USbTe (I4/mmm)

USbTe was derived from UPTe (I4/mmm) by replacing P by Sb.

The geometry is from PBEsol (our DFT code, 420 eV cutoff) under symmetry constraints. Single-point runs followed with the hybrid HSE06 (our DFT code).

Computing times, on virtual CPUs of a shared AMD EPYC server
Method | k-points | One run
PBEsol (our DFT code) | 9×9×9 | 2.5 min on 1 CPU
MVS (VASP) | 9×9×9 | not given
r2SCAN (VASP) | 9×9×9 | not given
HSE03 (VASP) | 5×5×5 | not given
HSE06 (our DFT code) | 7×7×7 | 3.4 min on 16 CPUs
One run is the wall time to compute the 6-atom cell from scratch, at fixed geometry with those k-points, plus any analysis of its bands, orbitals and charges, which differs between methods.

In compounds of U, Np and Pu the orbital moment opposes the spin and is usually the larger, so a spin moment doesn't compare with a measured moment. Several 5f metals to which DFT gives moments, such as δ-Pu and UAl2, really have no magnetic order. Spin-orbit coupling is strong in a 5f shell, and a method leaves it out unless its name or settings say otherwise. PBEsol: Without a Hubbard U, the 5f levels lie too near the Fermi level, and PBEsol's volumes for magnetic 5f compounds are typically 4 to 5% below the measured ones. HSE06: A partly filled 5f shell can settle in one of several states, which need not be the lowest, nor the same in every cell. HSE06 tends to make a metal's bands too wide and its moments too large, so a GGA is often nearer to measurement. Bulk USbTe was computed with parallel spins. At its relaxed geometry under PBEsol, the lower of two antiparallel starts ends within 15 meV per magnetic atom, so the true order is left open.

{"space_group": "I4/mmm (No. 139)", "abc_angstrom": [4.266, 4.266, 17.463], "angles": [90, 90, 90], "sites": [["Sb", "4c", 0, 0.5, 0], ["Te", "4e", 0, 0, 0.3152], ["U", "4e", 0, 0, 0.1335]]}

At 0 K, PBEsol finds no imaginary vibration at the zone centre.

Formation energy (eV/atom): PBEsol gives −0.433
Spin moment per atom (μB): PBEsol gives 0.80, HSE06 gives 0.92
Volume per atom (Å³): PBEsol gives 26.49
Bulk modulus (GPa): PBEsol gives 74

It has no band gap in PBEsol, and the states at the Fermi level are mainly U f. It has none in HSE06 either. r2SCAN in the program VASP disagrees on the formation energy, giving −0.929 eV/atom.

A sample of this composition has been made, with a cell that fits P4/nmm (quoted by Siddiquee et al., 2023).